Relaxed structures: TiTaW2

Films of TiTaW2 with (010) faces were cut to different thicknesses. Each has the bulk's composition, and bare surfaces. Indices refer to the conventional cell of the ordered crystal (Cmm2). The in-plane lattice was held at the bulk's, and all atoms relaxed.

TiTaW2 (Cmm2), relaxed in LDA (VASP):
{"group": "Cmm2", "cell": {"a": 3.16, "b": 4.513, "c": 8.923}, "sites": [["Ta", "2b", 0, 0.5, 0.2524], ["Ti", "2a", 0, 0, 0.9926], ["W", "2a", 0, 0, 0.5062], ["W", "2b", 0, 0.5, 0.7488]]}

The (010) surface of TiTaW2 (Cmm2), 4.5 Å film, relaxed in LDA (VASP):
8
Lattice="3.1602 0 0 0 8.9228 0 0 0 15.2565" pbc="T T F"
Ta 0 2.251 6.493
Ti 1.58 8.906 6.546
W 1.58 4.431 6.635
W 0 6.72 6.659
W 0 4.431 8.622
W 1.58 6.72 8.597
Ti 0 8.906 8.71
Ta 1.58 2.251 8.764

The (010) surface of TiTaW2 (Cmm2), 6.8 Å film, relaxed in LDA (VASP):
12
Lattice="3.1602 0 0 0 8.9228 0 0 0 17.513" pbc="T T F"
Ta 0 2.337 6.466
Ti 1.58 8.817 6.524
W 1.58 4.504 6.576
W 0 6.67 6.607
Ta 1.58 2.24 8.756
W 0 4.475 8.756
W 1.58 6.687 8.756
Ti 0 8.864 8.756
W 1.58 4.504 10.937
W 0 6.67 10.906
Ta 0 2.337 11.047
Ti 1.58 8.817 10.988

The (010) surface of TiTaW2 (Cmm2), 9.0 Å film, relaxed in LDA (VASP):
16
Lattice="3.1602 0 0 0 8.9228 0 0 0 19.7694" pbc="T T F"
Ta 0 2.351 6.503
Ti 1.58 8.803 6.531
W 1.58 4.529 6.601
W 0 6.672 6.62
Ta 1.58 2.232 8.737
Ti 0 8.854 8.732
W 0 4.492 8.756
W 1.58 6.681 8.779
Ta 0 2.232 11.032
W 1.58 4.492 11.013
W 0 6.681 10.991
Ti 1.58 8.854 11.037
W 1.58 6.672 13.15
W 0 4.529 13.168
Ti 0 8.803 13.238
Ta 1.58 2.351 13.266
